Monoclinic Sr2CaZn9 from first principles

The starting structure is a calculated one from the Alexandria database (agm003539411).

Structure relaxed by r2SCAN in our DFT code. Also run on that structure: the hybrid HSE06 (our DFT code). Relaxed separately: PBEsol (our DFT code) and the machine-learned potential SevenNet-l3i5.

Computing times, on virtual CPUs of a shared AMD EPYC server
Method | k-points | One run
r2SCAN (our DFT code) | 6×6×6 | 2.7 min on 1 CPU
r2SCAN (VASP) | 6×6×6 | not given
PBEsol (our DFT code) | 6×6×6 | 91 s on 1 CPU
r2SCAN+SOC (our DFT code) | 6×6×6 | 1.8 min on 6 CPUs
HSE06 (our DFT code) | 6×6×6 | 83 s on 8 CPUs
HISS (our DFT code) | 6×6×6 | 86 s on 8 CPUs
SevenNet-l3i5 | n/a | under 1 s on 1 CPU
One run is the wall time to compute the 12-atom cell from scratch, at fixed geometry with those k-points, plus any analysis of its bands, orbitals and charges, which differs between methods.

To within 0.02 Å, the relaxed crystal has the higher symmetry R-3m. In a test of crystals so near a higher symmetry, about one in twenty had stopped over 1 meV per atom short of its minimum. HSE06 tends to make a metal's bands too wide and its moments too large, so a GGA is often nearer to measurement. The density of states is a broadened average over interpolated bands, and can be 20% or more from the value at the Fermi level itself.

Monoclinic, C2/m (No. 12), with a = 9.705 Å, b = 5.605 Å, c = 9.264 Å, β = 110.4°
Ca 2a (0, 0, 0)
Zn 2d (0, 1/2, 1/2), 4i (0.334, 0, 0.003), 8j (0.328, 0.252, 0.236), 4i (0.580, 0, 0.236)
Sr 4i (0.142, 0, 0.427)

Property | Method and value
Formation energy (eV/atom) | r2SCAN gives −0.197, PBEsol gives −0.182, SevenNet-l3i5 gives −0.208
Volume per atom (Å³) | r2SCAN gives 19.68, PBEsol gives 19.15, SevenNet-l3i5 gives 20.45
Bulk modulus (GPa) | PBEsol gives 54, SevenNet-l3i5 gives 46
Density of states within 0.4 eV of E_F (states/eV per atom) | r2SCAN gives 0.44, HSE06 gives 0.39, PBEsol gives 0.47
Shear modulus (GPa) | PBEsol gives 23, SevenNet-l3i5 gives 6
Debye temperature from elasticity (K) | PBEsol gives 250, SevenNet-l3i5 gives 126
Highest phonon at Γ (cm⁻¹) | PBEsol gives 205, SevenNet-l3i5 gives 170

It has no band gap in r2SCAN. It has none in HSE06 or HISS either.

At 0 K, PBEsol finds no imaginary vibration at the zone centre.